Computed properties of ScMn2P2 (I4/mmm)

This crystal was built from ZrMn2P2 (I4/mmm) by replacing Zr by Sc.

How was it computed?
PBEsol: plane-wave DFT (Quantum ESPRESSO), gave the structure
SevenNet-l3i5: machine-learned potential, relaxed for itself
r2SCAN: meta-GGA DFT (VASP), relaxed for itself

Computing times, on virtual CPUs of a shared Intel Xeon server
Method | k-points | One run
PBEsol (Quantum ESPRESSO) | 10×10×10 | 1.7 min on 8 CPUs
r2SCAN (VASP) | 10×10×10 | not given
SevenNet-l3i5 | n/a | under 1 s on 1 CPU
PBEsol+DMFT (w2dynamics) | 14×14×14 | not given
One run is the wall time to compute the 5-atom cell from scratch, at fixed geometry with those k-points, plus any analysis of its bands, orbitals and charges, which differs between methods. DMFT's k-points and times are for primitive cells, which can have fewer atoms, and one run covers its bands and all the iterations of its loop.

The formation energy's elemental references include antiferromagnetic fcc Mn and orthorhombic P. The density of states is a broadened average over interpolated bands, and can be 20% or more from the value at the Fermi level itself. Bulk ScMn2P2 was computed with parallel spins. At its relaxed geometry under PBEsol, the lower of two antiparallel starts ends within 15 meV per magnetic atom, so the true order is left open.

Where are the atoms?
{"space_group": "I4/mmm (No. 139)", "abc_angstrom": [3.761, 3.761, 9.148], "angles": [90, 90, 90], "sites": [["P", "4e", 0, 0, 0.3737], ["Mn", "4d", 0, 0.5, 0.25], ["Sc", "2a", 0, 0, 0]]}

What does the calculation predict?
Property | Method and value
Formation energy (eV/atom) | PBEsol gives −0.998, SevenNet-l3i5 gives −0.980
Spin moment per atom (μB) | PBEsol gives 0.26, r2SCAN gives 0.91
Volume per atom (Å³) | PBEsol gives 12.94, SevenNet-l3i5 gives 13.68
Bulk modulus (GPa) | SevenNet-l3i5 gives 152
Density of states at E_F (states/eV per atom) | PBEsol gives 0.81, r2SCAN gives 0.39

It has no band gap in PBEsol, and the states at the Fermi level are mainly Mn d. The hybrid HSE06 in the program VASP has no result, as it failed a test of convergence. Dynamical mean-field theory (PBEsol+DMFT in w2dynamics; U = 6 eV and J = 0.76 eV on Mn d; a static U of 2 eV on P p) describes the paramagnet at 600 K. Such results depend on U and J, and some true Mott insulators stay metals. The paramagnet is a Fermi liquid. It has a mass enhancement of 1.7 and no large unscreened d moment.

What is known of its stability?
At 0 K, SevenNet-l3i5 finds no imaginary vibration in a supercell of 40 atoms.